Relaxed structures: Bi2Sb2SeTe5

One point defect at a time was put into Bi2Sb2SeTe5: Sb vacancy (next to 3 Se and 3 Te); Bi vacancy (site 1 of 2); Bi vacancy (site 2 of 2). The perfect cell has 30 atoms. Its lattice was held, and the atoms relaxed.

Bi2Sb2SeTe5 (Cm), relaxed in PBE+D3(BJ) (VASP):
{"group": "Cm", "cell": {"a": 7.427, "b": 4.288, "c": 19.943, "beta": 97.13}, "sites": [["Bi", "2a", 0.2037, 0.5, 0.1099], ["Bi", "2a", 0.3002, 0, 0.9001], ["Sb", "2a", 0.1967, 0, 0.5914], ["Sb", "2a", 0.2976, 0.5, 0.3938], ["Se", "2a", 0.107, 0, 0.3221], ["Te", "2a", 0.0015, 0, 0.0038], ["Te", "2a", 0.1028, 0.5, 0.8095], ["Te", "2a", 0.3928, 0.5, 0.6781], ["Te", "2a", 0.4008, 0, 0.1996], ["Te", "2a", 0.4969, 0, 0.4917]]}

A neutral Sb vacancy (next to 3 Se and 3 Te) in Bi2Sb2SeTe5 (Cm), 30-atom cell, spin-polarized, relaxed in PBE+D3(BJ) (VASP):
29
Lattice="0 7.4273 0 6.4322 -3.7136 0 -2.1441 -1.2379 -19.7885" pbc="T T T"
Bi 0.015 0.009 -17.815
Bi 4.292 0.011 -17.797
Bi 2.156 3.711 -17.797
Te 4.299 -2.477 -15.992
Te 2.157 1.246 -15.965
Te 0.004 4.961 -15.992
Te 2.133 -1.243 -13.414
Te -0.01 2.469 -13.414
Te 4.286 2.475 -13.342
Sb 4.273 -0.08 -11.629
Sb 0.054 0.031 -11.63
Sb 2.067 3.74 -11.629
Te 4.266 -2.536 -9.768
Te 2.194 1.267 -9.777
Te -0.063 4.962 -9.768
Sb 2.113 -1.251 -7.72
Sb -0.027 2.456 -7.72
Se 4.273 -0.183 -6.416
Se 0.142 0.082 -6.353
Se 1.978 3.792 -6.416
Te 4.305 -2.496 -4.012
Te 2.193 1.266 -4.016
Te -0.009 4.976 -4.012
Bi 2.161 -1.231 -2.237
Bi 0.014 2.487 -2.237
Bi 4.304 2.485 -2.209
Te 0.03 0.017 -0.083
Te 4.301 -0.018 -0.092
Te 2.135 3.734 -0.092

A neutral Bi vacancy (site 1 of 2) in Bi2Sb2SeTe5 (Cm), 30-atom cell, spin-polarized, relaxed in PBE+D3(BJ) (VASP):
29
Lattice="0 7.4273 0 6.4322 -3.7136 0 -2.1441 -1.2379 -19.7885" pbc="T T T"
Te 4.273 2.42 -19.773
Te -0.056 2.49 -19.773
Bi 0 -0.001 -17.686
Bi 2.143 3.714 -17.686
Te 4.297 -2.318 -16.051
Te 2.285 1.167 -16.051
Te -0.087 4.901 -15.957
Te 2.103 -1.262 -13.599
Te 0.056 2.449 -13.581
Te 4.293 2.538 -13.581
Sb 4.306 0.011 -11.916
Sb 0.012 0.003 -11.819
Sb 2.152 3.723 -11.819
Te 4.282 -2.465 -9.794
Te 2.151 1.227 -9.794
Te 0 4.952 -9.815
Sb 2.156 -1.231 -7.843
Sb -0.003 2.475 -7.821
Sb 4.286 2.473 -7.821
Se -0.027 0.033 -6.36
Se 4.283 -0.003 -6.358
Se 2.159 3.673 -6.36
Te 4.27 -2.48 -3.868
Te 2.132 1.224 -3.868
Te -0.012 4.944 -3.84
Bi 2.178 -1.218 -2.012
Bi -0.007 2.414 -2.026
Bi 4.231 2.501 -2.026
Te 4.323 0.02 -0.011

A neutral Bi vacancy (site 2 of 2) in Bi2Sb2SeTe5 (Cm), 30-atom cell, spin-polarized, relaxed in PBE+D3(BJ) (VASP):
29
Lattice="0 7.4273 0 6.4322 -3.7136 0 -2.1441 -1.2379 -19.7885" pbc="T T T"
Bi -0.03 -0.017 -17.924
Bi 4.346 -0.028 -17.938
Bi 2.148 3.778 -17.938
Te 4.29 -2.471 -16.06
Te 2.161 1.248 -16.086
Te 0.005 4.951 -16.06
Te 2.16 -1.24 -13.438
Te 0.006 2.491 -13.438
Te 4.287 2.475 -13.445
Sb 0.015 0.009 -11.688
Sb 4.302 0.024 -11.713
Sb 2.172 3.713 -11.713
Te 4.293 -2.494 -9.674
Te 2.156 1.244 -9.686
Te -0.013 4.965 -9.674
Sb 2.165 -1.237 -7.716
Sb 0.011 2.493 -7.716
Sb 4.306 2.486 -7.704
Se 4.295 -0.059 -6.26
Se 2.097 3.749 -6.26
Se 0.064 0.037 -6.208
Te 2.205 1.273 -4.011
Te 4.278 -2.749 -3.828
Te -0.242 5.079 -3.828
Bi 2.129 -1.252 -2.29
Bi -0.02 2.47 -2.29
Te 4.289 0.052 -0.138
Te 2.19 3.688 -0.138
Te 6.401 3.696 -0.109
